Crystal record: B6N3As2P (Cm)

This crystal was derived from B2NP (Cm; itself made from BN by substitution) by replacing 66.7% of the P by As in an ordered pattern.

Method
Structure relaxed by PBEsol in the program VASP.

Computing times, on virtual CPUs of a shared server
Method | k-points | One run
PBEsol (VASP) | 10×6×10 | 3 min on 2 CPUs
One run is the wall time to compute the 12-atom cell from scratch, at fixed geometry with those k-points, plus any analysis of its bands, orbitals and charges, which differs between methods.

The density of states is a broadened average over interpolated bands, and can be 20% or more from the value at the Fermi level itself. The formation energy's elemental references include orthorhombic P.

Properties
Property | PBEsol
Formation energy (eV/atom) | −0.187
Volume per atom (Å³) | 9.13
Density of states within 0.4 eV of E_F (states/eV per atom) | 0.03

It has no band gap in PBEsol, and the states at the Fermi level are mainly B p and As p. The tight-binding model GFN1-xTB disagrees on the band gap, giving 1.37 eV. The machine-learned potential SevenNet-l3i5 has no result, as it relaxes the crystal to another structure.

Structure
The crystal is monoclinic, Cm (No. 8), with a = 15.326 Å, b = 2.930 Å, c = 4.879 Å, β = 90.1°. Its sites are B 2a (0.5369, 0, 0.960), 2a (0.1363, 0, 0.486), 2a (0.2164, 0, 0.053), 2a (0.7836, 0, 0.456), 2a (0.8978, 0, 0.025), 2a (0.4304, 0, 0.530); N 2a (0.2326, 0, 0.368), 2a (0.8861, 0, 0.384), 2a (0.4383, 0, 0.884); As 2a (0.5569, 0, 0.367), 2a (0.7774, 0, 0.872); P 2a (0.1073, 0, 0.866).